Relaxed structures: MgSiO3

In MgSiO3, one Mg atom in 8 (site 2 of 2) was replaced by Zn or Au. All runs used one cell of 40 atoms, in which the atoms and the lattice relaxed.

Zn substituting for Mg (site 2 of 2) in MgSiO3 (C2/c), 1 in 8, relaxed in r2SCAN (VASP):
{"group": "C2", "cell": {"a": 11.496, "b": 8.715, "c": 10.081, "beta": 121.46}, "sites": [["Mg", "2a", 0, 0.3861, 0], ["Mg", "2b", 0, 0.5278, 0.5], ["Mg", "2b", 0, 0.8861, 0.5], ["Mg", "4c", 0.2495, 0.3636, 0.7488], ["Mg", "4c", 0.2499, 0.2227, 0.2501], ["O", "4c", 0.0426, 0.717, 0.6605], ["O", "4c", 0.0441, 0.2221, 0.1633], ["O", "4c", 0.0465, 0.3729, 0.6668], ["O", "4c", 0.0478, 0.8727, 0.1713], ["O", "4c", 0.0653, 0.0949, 0.4142], ["O", "4c", 0.0657, 0.5954, 0.9147], ["O", "4c", 0.1839, 0.1553, 0.8362], ["O", "4c", 0.1845, 0.6536, 0.3355], ["O", "4c", 0.2031, 0.8765, 0.5812], ["O", "4c", 0.2045, 0.3772, 0.0823], ["O", "4c", 0.2074, 0.5322, 0.5889], ["O", "4c", 0.2096, 0.0324, 0.0914], ["Si", "4c", 0.0232, 0.2159, 0.7306], ["Si", "4c", 0.0236, 0.714, 0.2321], ["Si", "4c", 0.2262, 0.0342, 0.5183], ["Si", "4c", 0.2267, 0.5349, 0.0189], ["Zn", "2a", 0, 0.0253, 0]]}

Zn substituting for Mg (site 2 of 2) in MgSiO3 (C2/c), 1 in 8, relaxed in PBEsol (VASP):
{"group": "C2", "cell": {"a": 11.537, "b": 8.741, "c": 10.104, "beta": 121.47}, "sites": [["Mg", "2a", 0, 0.3867, 0], ["Mg", "2b", 0, 0.528, 0.5], ["Mg", "2b", 0, 0.8871, 0.5], ["Mg", "4c", 0.2496, 0.3627, 0.749], ["Mg", "4c", 0.2498, 0.2223, 0.25], ["O", "4c", 0.043, 0.717, 0.6601], ["O", "4c", 0.0443, 0.2216, 0.1627], ["O", "4c", 0.0467, 0.3735, 0.6673], ["O", "4c", 0.0479, 0.8736, 0.1714], ["O", "4c", 0.065, 0.0946, 0.4144], ["O", "4c", 0.0655, 0.5952, 0.9148], ["O", "4c", 0.1843, 0.1555, 0.836], ["O", "4c", 0.1847, 0.6542, 0.3353], ["O", "4c", 0.203, 0.876, 0.5811], ["O", "4c", 0.2042, 0.3765, 0.082], ["O", "4c", 0.207, 0.5323, 0.5893], ["O", "4c", 0.2089, 0.0325, 0.0916], ["Si", "4c", 0.0232, 0.216, 0.731], ["Si", "4c", 0.0234, 0.7144, 0.2323], ["Si", "4c", 0.2263, 0.034, 0.5181], ["Si", "4c", 0.2269, 0.5346, 0.0186], ["Zn", "2a", 0, 0.0251, 0]]}

Au substituting for Mg (site 2 of 2) in MgSiO3 (C2/c), 1 in 8, spin-polarized, relaxed in r2SCAN (VASP):
{"group": "C2", "cell": {"a": 11.53, "b": 8.935, "c": 10.176, "beta": 121.37}, "sites": [["Au", "2a", 0, 0.0327, 0], ["Mg", "2a", 0, 0.3918, 0], ["Mg", "2b", 0, 0.5256, 0.5], ["Mg", "2b", 0, 0.8726, 0.5], ["Mg", "4c", 0.249, 0.73, 0.7451], ["Mg", "4c", 0.2496, 0.3693, 0.7455], ["O", "4c", 0.0444, 0.707, 0.6596], ["O", "4c", 0.0507, 0.2489, 0.1766], ["O", "4c", 0.0515, 0.3703, 0.6621], ["O", "4c", 0.0573, 0.8605, 0.1913], ["O", "4c", 0.0668, 0.1009, 0.4134], ["O", "4c", 0.0688, 0.5964, 0.9165], ["O", "4c", 0.1794, 0.1566, 0.8384], ["O", "4c", 0.1808, 0.6328, 0.3328], ["O", "4c", 0.1944, 0.8742, 0.5692], ["O", "4c", 0.2079, 0.3832, 0.0867], ["O", "4c", 0.209, 0.5336, 0.5904], ["O", "4c", 0.2137, 0.0332, 0.095], ["Si", "4c", 0.0217, 0.2217, 0.726], ["Si", "4c", 0.0252, 0.7024, 0.2372], ["Si", "4c", 0.2227, 0.0306, 0.5138], ["Si", "4c", 0.2287, 0.5372, 0.0226]]}

Au substituting for Mg (site 2 of 2) in MgSiO3 (C2/c), 1 in 8, spin-polarized, relaxed in PBEsol (VASP):
{"group": "C2", "cell": {"a": 11.558, "b": 8.933, "c": 10.212, "beta": 121.42}, "sites": [["Au", "2a", 0, 0.0323, 0], ["Mg", "2a", 0, 0.3912, 0], ["Mg", "2b", 0, 0.5259, 0.5], ["Mg", "2b", 0, 0.876, 0.5], ["Mg", "4c", 0.2492, 0.7289, 0.7451], ["Mg", "4c", 0.2496, 0.8667, 0.2551], ["O", "4c", 0.0446, 0.7073, 0.6585], ["O", "4c", 0.0508, 0.2481, 0.1763], ["O", "4c", 0.052, 0.3705, 0.6623], ["O", "4c", 0.0557, 0.8631, 0.1913], ["O", "4c", 0.065, 0.0989, 0.4127], ["O", "4c", 0.0679, 0.5951, 0.915], ["O", "4c", 0.1812, 0.1574, 0.8394], ["O", "4c", 0.1826, 0.6368, 0.3339], ["O", "4c", 0.1953, 0.8743, 0.5705], ["O", "4c", 0.2075, 0.3818, 0.0862], ["O", "4c", 0.2089, 0.5338, 0.5907], ["O", "4c", 0.2125, 0.0325, 0.0952], ["Si", "4c", 0.0225, 0.2212, 0.7269], ["Si", "4c", 0.025, 0.7036, 0.238], ["Si", "4c", 0.2225, 0.031, 0.5135], ["Si", "4c", 0.2286, 0.5363, 0.0216]]}
